Relaxed structures: YPdAs2

In YPdAs2, one Pd atom in 8 was replaced by Ni, Zn or Au. All runs used one cell of 32 atoms, in which the atoms and the lattice relaxed.

YPdAs2 (C2/m), relaxed in r2SCAN:
{"group": "C2/m", "cell": {"a": 5.754, "b": 5.759, "c": 9.946, "beta": 106.79}, "sites": [["As", "4e", 0.25, 0.25, 0], ["As", "4i", 0.1696, 0.5, 0.339], ["Pd", "4h", 0, 0.25, 0.5], ["Y", "4i", 0.1145, 0, 0.2285]]}

YPdAs2 (C2/m), relaxed in PBEsol:
{"group": "C2/m", "cell": {"a": 5.687, "b": 5.692, "c": 9.801, "beta": 106.85}, "sites": [["As", "4e", 0.25, 0.25, 0], ["As", "4i", 0.1668, 0.5, 0.3337], ["Pd", "4h", 0, 0.25, 0.5], ["Y", "4i", 0.1158, 0, 0.2315]]}

YPdAs2 (C2/m), relaxed in HSE03:
{"group": "C2/m", "cell": {"a": 5.776, "b": 5.781, "c": 9.818, "beta": 107.09}, "sites": [["As", "4e", 0.25, 0.25, 0], ["As", "4i", 0.1701, 0.5, 0.3395], ["Pd", "4h", 0, 0.2501, 0.5], ["Y", "4i", 0.1149, 0, 0.23]]}

YPdAs2 (C2/m), relaxed in HSE06:
{"group": "C2/m", "cell": {"a": 5.774, "b": 5.778, "c": 9.809, "beta": 107.1}, "sites": [["As", "4e", 0.25, 0.25, 0], ["As", "4i", 0.1704, 0.5, 0.34], ["Pd", "4h", 0, 0.2501, 0.5], ["Y", "4i", 0.1147, 0, 0.2299]]}

Ni substituting for Pd in YPdAs2 (C2/m), 1 in 8, relaxed in r2SCAN (doubtful: the cells may differ in a second way, such as a distortion that only some of them made, so their differences needn't come from the stated change):
32
Lattice="-8.1403 -0.0026 0.0031 0.0026 8.1403 0.0031 -2.0309 2.0309 -9.4967" pbc="T T T"
As -8.126 2.206 -9.492
As -6.258 4.057 -9.468
As -8.137 5.926 -9.464
As -4.06 6.266 -9.491
Y -6.106 2.007 -7.275
Y -2.033 1.999 -7.321
Y -6.103 6.129 -7.293
Y -2.03 6.14 -7.288
As -8.156 8.14 -6.338
As -4.043 8.142 -6.257
As -8.284 4.06 -6.15
As -3.929 4.063 -6.227
Pd -6.106 4.068 -4.88
Pd -4.09 6.103 -4.756
Pd -8.137 2.007 -4.735
Pd -4.068 2.032 -4.747
Ni -2.048 4.052 -4.747
Pd -8.116 6.122 -4.744
Pd -6.096 8.141 -4.744
Pd -2.029 8.134 -4.61
As -2.036 2.171 -3.267
As -2.038 5.956 -3.34
As -6.098 2.054 -3.233
As -6.098 6.082 -3.149
Y -8.1 4.067 -2.203
Y -4.1 4.067 -2.173
Y -8.108 8.135 -2.195
Y -4.09 8.134 -2.215
As -7.974 2.038 0
As -3.891 6.114 0.001
As -0.171 6.103 -0.026
As -2.04 7.982 -0.023

Ni substituting for Pd in YPdAs2 (C2/m), 1 in 8, relaxed in PBEsol (doubtful: this method may have relaxed the cell to another structure than the given one):
32
Lattice="-8.0296 -0.0032 0.0014 0.0032 8.0296 0.0014 -2.0049 2.0049 -9.3561" pbc="T T T"
As -6.03 4.009 -9.343
As -8.02 5.998 -9.338
As -4.016 6.029 -9.35
As -6 8.027 -9.348
Y -6.021 2.01 -7.175
Y -2.007 1.989 -7.195
Y -6.017 6.015 -7.17
Y -2.004 6.038 -7.193
As -3.9 4.011 -6.151
As -8.03 8.028 -6.249
As -4.005 8.029 -6.247
As -8.139 4.008 -6.148
Pd -8.021 1.997 -4.671
Pd -4.021 1.997 -4.677
Pd -6.021 4.013 -4.72
Ni -2.006 4.013 -4.677
Pd -8.019 6.025 -4.676
Pd -4.018 6.026 -4.682
Pd -6.019 8.026 -4.676
Pd -2.002 8.027 -4.633
As -2.008 2.118 -3.204
As -2.007 5.909 -3.206
As -6.018 2.01 -3.106
As -6.017 6.015 -3.103
Y -8.01 4.011 -2.16
Y -4.029 4.011 -2.16
Y -8.03 8.027 -2.182
Y -4.005 8.027 -2.178
As -6.021 0.015 -0.006
As -8.019 1.999 -0.003
As -0.017 6.028 -0.015
As -2.006 8.018 -0.01

Ni substituting for Pd in YPdAs2 (C2/m), 1 in 8, relaxed in HSE06 (doubtful: the cells may differ in a second way, such as a distortion that only some of them made, so their differences needn't come from the stated change):
32
Lattice="-8.1722 -0.0075 0.003 0.0075 8.1722 0.003 -2.0376 2.0376 -9.3584" pbc="T T T"
As -4.06 6.311 -9.354
As -8.163 2.237 -9.347
As -6.299 4.073 -9.331
As -8.171 5.923 -9.326
Y -6.138 1.994 -7.152
Y -2.036 1.998 -7.187
Y -6.129 6.163 -7.176
Y -2.027 6.174 -7.14
As -8.177 8.169 -6.26
As -3.931 4.075 -6.127
As -4.055 8.17 -6.148
As -8.322 4.066 -6.039
Pd -6.129 4.072 -4.843
Pd -8.171 2.013 -4.658
Pd -4.078 2.042 -4.678
Ni -2.052 4.068 -4.678
Pd -8.156 6.128 -4.675
Pd -4.099 6.121 -4.695
Pd -6.107 8.177 -4.675
Pd -2.04 8.163 -4.509
As -2.046 5.97 -3.314
As -6.122 2.057 -3.205
As -2.045 2.189 -3.228
As -6.116 6.108 -3.089
Y -8.119 4.086 -2.213
Y -4.122 4.084 -2.169
Y -8.122 8.156 -2.173
Y -4.119 8.154 -2.2
As -7.981 2.052 0.002
As -3.875 6.129 -0.006
As -0.189 6.121 -0.026
As -2.039 7.993 -0.021

Zn substituting for Pd in YPdAs2 (C2/m), 1 in 8, relaxed in r2SCAN (doubtful: the cells may differ in a second way, such as a distortion that only some of them made, so their differences needn't come from the stated change):
32
Lattice="-8.0084 -0.0036 0.0038 0.0036 8.0084 0.0038 -1.9966 1.9966 -9.8214" pbc="T T T"
As -3.935 6.154 -9.78
As -2.094 7.94 -9.802
As -5.864 8.086 -9.79
As -4.091 9.915 -9.804
Y -1.981 2.018 -7.63
Y -6.017 5.962 -7.572
Y -1.977 5.978 -7.516
Y -6.019 2.03 -7.45
As -8.003 3.98 -6.568
As -3.995 3.986 -6.634
As -7.972 8.009 -6.532
As -4.034 8.013 -6.428
Pd -1.982 7.983 -5.052
Pd -3.939 5.923 -4.959
Pd -8.084 2.056 -4.855
Pd -3.93 2.069 -4.909
Zn -2.014 3.985 -4.909
Pd -8.078 5.926 -4.905
Pd -6.021 7.983 -4.905
Pd -6.024 4.014 -4.762
As -5.994 1.962 -3.386
As -5.994 6.032 -3.278
As -2.013 2.004 -3.183
As -2.016 6.004 -3.246
Y -3.965 7.989 -2.364
Y -8.029 4.018 -2.298
Y -3.981 4.018 -2.187
Y -8.042 7.986 -2.239
As -5.921 0.132 -0.024
As -4.092 1.904 -0.009
As -7.853 2.061 -0.033
As -6.068 3.902 -0.012

Zn substituting for Pd in YPdAs2 (C2/m), 1 in 8, relaxed in PBEsol:
32
Lattice="-7.9475 -0.0101 0.0017 0.0101 7.9475 0.0017 -1.9822 1.9822 -9.6002" pbc="T T T"
As -3.91 6.054 -9.568
As -2.05 7.89 -9.59
As -5.862 8.016 -9.577
As -4.041 9.861 -9.591
Y -1.972 1.998 -7.438
Y -5.967 5.928 -7.385
Y -5.97 2.004 -7.27
Y -1.968 5.945 -7.334
As -7.946 3.952 -6.457
As -3.968 3.961 -6.508
As -7.921 7.943 -6.408
As -3.98 7.949 -6.34
Pd -1.967 7.935 -4.882
Pd -8.006 2.024 -4.768
Pd -3.91 2.041 -4.799
Zn -1.996 3.955 -4.799
Pd -7.991 5.897 -4.798
Pd -3.916 5.892 -4.829
Pd -5.96 7.928 -4.798
Pd -5.964 3.974 -4.715
As -5.95 1.961 -3.257
As -5.945 5.968 -3.187
As -1.99 1.983 -3.091
As -1.988 5.952 -3.14
Y -7.954 3.973 -2.263
Y -3.937 7.929 -2.326
Y -3.953 3.979 -2.16
Y -7.96 7.922 -2.21
As -5.882 0.079 -0.02
As -4.038 1.899 -0.006
As -7.844 2.031 -0.029
As -6.009 3.891 -0.006

Au substituting for Pd in YPdAs2 (C2/m), 1 in 8, relaxed in r2SCAN (doubtful: the cells may differ in a second way, such as a distortion that only some of them made, so their differences needn't come from the stated change):
32
Lattice="-8.1278 -0.0022 0.0003 0.0022 8.1278 0.0003 -2.0311 2.0311 -9.6327" pbc="T T T"
As -4.053 2.209 -9.613
As -4.08 5.928 -9.61
As -9.977 8.137 -9.608
As -6.262 8.11 -9.619
Y -6.114 2.049 -7.422
Y -2.003 2.078 -7.378
Y -2.003 6.041 -7.432
Y -6.12 6.067 -7.378
As -8.065 4.05 -6.523
As -4.138 4.046 -6.406
As -4.079 8.147 -6.412
As -8.111 8.142 -6.321
Pd -4.078 6.099 -4.902
Pd -2.045 8.124 -4.938
Pd -4.071 2.023 -4.816
Au -2.002 4.092 -4.816
Pd -8.12 6.1 -4.816
Pd -6.089 8.131 -4.816
Pd -8.123 2.014 -4.73
Pd -6.098 4.046 -4.694
As -6.077 6.108 -3.311
As -6.075 2.012 -3.221
As -2.048 1.956 -3.226
As -2.042 6.156 -3.109
Y -4.016 4.091 -2.254
Y -8.152 8.1 -2.254
Y -8.181 4.089 -2.2
Y -4.042 8.107 -2.21
As -3.885 2.041 -0.02
As -0.166 2.014 -0.023
As -6.082 4.243 -0.024
As -6.109 7.957 -0.013

Au substituting for Pd in YPdAs2 (C2/m), 1 in 8, relaxed in PBEsol (doubtful: this method may have relaxed the cell to another structure than the given one):
32
Lattice="-8.0272 -0.0031 0.002 0.0031 8.0272 0.002 -2.0036 2.0036 -9.4626" pbc="T T T"
As -4.01 2.007 -9.452
As -6.024 8.021 -9.454
As -4.017 6.016 -9.444
As -10.017 8.027 -9.445
Y -6.027 2.006 -7.261
Y -1.995 2.036 -7.264
Y -6.029 6.012 -7.257
Y -1.992 5.987 -7.273
As -7.966 4.003 -6.392
As -4.072 4.006 -6.382
As -8.022 8.029 -6.289
As -4.011 8.032 -6.289
Pd -4.017 6.019 -4.758
Pd -2.002 8.019 -4.785
Pd -8.024 1.996 -4.701
Pd -4.013 2.002 -4.73
Pd -6.024 4.011 -4.673
Au -1.997 4.018 -4.73
Pd -8.02 6.02 -4.728
Pd -6.018 8.022 -4.728
As -6.011 2.002 -3.169
As -6.01 6.018 -3.168
As -2.009 1.944 -3.078
As -2.009 6.077 -3.067
Y -8.056 4.021 -2.185
Y -3.979 4.021 -2.197
Y -8.028 8.011 -2.2
Y -4.006 8.016 -2.198
As -8.027 1.996 -0.015
As -4.009 2.006 -0.009
As -6.012 4.023 -0.011
As -6.019 8.016 -0.003

Au substituting for Pd in YPdAs2 (C2/m), 1 in 8, relaxed in HSE03 (doubtful: the cells may differ in a second way, such as a distortion that only some of them made, so their differences needn't come from the stated change):
32
Lattice="-8.1708 -0.0019 0.0002 0.0019 8.1708 0.0002 -2.042 2.042 -9.4802" pbc="T T T"
As -4.085 2.231 -9.458
As -4.096 5.942 -9.457
As -10.017 8.176 -9.455
As -6.312 8.165 -9.468
Y -6.146 2.063 -7.283
Y -2.013 2.09 -7.252
Y -6.154 6.098 -7.251
Y -2.013 6.075 -7.302
As -8.107 4.074 -6.422
As -4.168 4.069 -6.294
As -4.104 8.19 -6.314
As -8.151 8.186 -6.201
Pd -2.058 8.172 -4.864
Pd -4.095 6.129 -4.823
Pd -8.169 2.029 -4.657
Pd -4.088 2.038 -4.74
Au -2.017 4.109 -4.74
Pd -8.166 6.129 -4.74
Pd -6.122 8.174 -4.74
Pd -6.125 4.067 -4.616
As -6.109 6.145 -3.279
As -6.107 2.02 -3.166
As -2.057 1.958 -3.186
As -2.05 6.19 -3.058
Y -8.222 4.112 -2.178
Y -4.037 4.114 -2.228
Y -8.197 8.141 -2.228
Y -4.061 8.151 -2.197
As -3.895 2.042 -0.022
As -0.184 2.031 -0.023
As -6.119 4.279 -0.025
As -6.131 7.984 -0.012

Au substituting for Pd in YPdAs2 (C2/m), 1 in 8, relaxed in HSE06 (doubtful: the cells may differ in a second way, such as a distortion that only some of them made, so their differences needn't come from the stated change):
32
Lattice="-8.1678 0.0003 -0.0001 -0.0003 8.1678 -0.0001 -2.0421 2.0421 -9.4763" pbc="T T T"
As -4.083 2.237 -9.451
As -4.099 5.937 -9.451
As -6.316 8.162 -9.463
As -10.011 8.179 -9.448
Y -6.146 2.067 -7.282
Y -2.01 6.068 -7.303
Y -2.008 2.093 -7.245
Y -6.157 6.092 -7.246
As -8.107 4.075 -6.424
As -4.171 4.067 -6.283
As -4.11 8.192 -6.314
As -8.146 8.188 -6.187
Pd -2.061 8.172 -4.876
Pd -4.096 6.126 -4.835
Pd -4.086 2.04 -4.738
Au -2.015 4.111 -4.738
Pd -8.164 6.13 -4.738
Pd -6.122 8.172 -4.738
Pd -8.168 2.03 -4.642
Pd -6.122 4.066 -4.601
As -6.106 6.148 -3.289
As -6.102 2.016 -3.162
As -2.059 1.955 -3.194
As -2.052 6.187 -3.053
Y -8.226 4.117 -2.173
Y -4.033 4.118 -2.231
Y -8.202 8.137 -2.23
Y -4.059 8.148 -2.195
As -3.889 2.043 -0.025
As -0.189 2.027 -0.025
As -6.116 4.284 -0.028
As -6.132 7.978 -0.014
